Sn3VS3Se5 (P3m1)

This crystal was built from Mo3VS3Se5 (P3m1; itself made from MoSe2 by substitution) by replacing Mo by Sn.

How was it computed?
Structure relaxed by rev-vdW-DF2 in the program VASP. Also run on that structure: r2SCAN+D3(BJ) (GPAW).

Computing times, on virtual CPUs of a shared Intel Xeon server
Method | k-points | One run
rev-vdW-DF2 (VASP) | 11×11×1 | not given
r2SCAN+D3(BJ) (GPAW) | 11×11×1 | 4.8 min on 8 CPUs
PBEsol+DMFT (w2dynamics) | 10×10×2 | not given
One run is the wall time to compute the 12-atom cell from scratch, at fixed geometry with those k-points, plus any analysis of its bands, orbitals and charges, which differs between methods. DMFT's k-points and times are for primitive cells, which can have fewer atoms, and one run covers its bands and all the iterations of its loop.

The cell's proportions changed by 23% as it relaxed. A machine-learned potential finds that this structure, once disturbed, distorts and gains at least 106 meV per atom. The formation energy's elemental references include the S8 molecule. The density of states is a broadened average over interpolated bands, and can be 20% or more from the value at the Fermi level itself. The spins were started parallel, and another order may lie lower.

Where are the atoms?
The crystal is trigonal (P3m1). Its primitive cell in POSCAR format:
Sn3VS3Se5
1.0
3.678 0 0
-1.839 3.1853 0
0 0 23.1277
S V Se Sn
3 1 5 3
Direct
0.3333 0.6667 0.3118
0.6667 0.3333 0.6803
0.6667 0.3333 0.5663
0.3333 0.6667 0.6235
0.3333 0.6667 0.4585
0.6667 0.3333 0.2
0.6667 0.3333 0.0464
0.3333 0.6667 0.9463
0.3333 0.6667 0.7925
0.6667 0.3333 0.3814
0.3333 0.6667 0.125
0.6667 0.3333 0.8681

What does the calculation predict?
Formation energy (eV/atom): rev-vdW-DF2 gives −0.259
Spin moment per atom (μB): rev-vdW-DF2 gives 0.13, r2SCAN+D3(BJ) gives 0.14
Volume per atom (Å³): rev-vdW-DF2 gives 22.58
Density of states within 0.4 eV of E_F (states/eV per atom): rev-vdW-DF2 gives 0.50, r2SCAN+D3(BJ) gives 0.39

It has no band gap in rev-vdW-DF2, and the states at the Fermi level are mainly Se p and V d. The hybrid HSE06+D3(BJ) in the program VASP has no result, as it failed a test of convergence. Dynamical mean-field theory (PBEsol+DMFT in w2dynamics; U = 4.9 eV and J = 0.64 eV on V d; a static U of 3 eV on S p and 3 eV on Se p) describes the paramagnet at 600 K. Such results depend on U and J, and some true Mott insulators stay metals. The paramagnet is a metal whose quasiparticles are damped, so its mass enhancement is rough. It has a mass enhancement of 1.8 and unscreened d moments of up to 1.3 μB.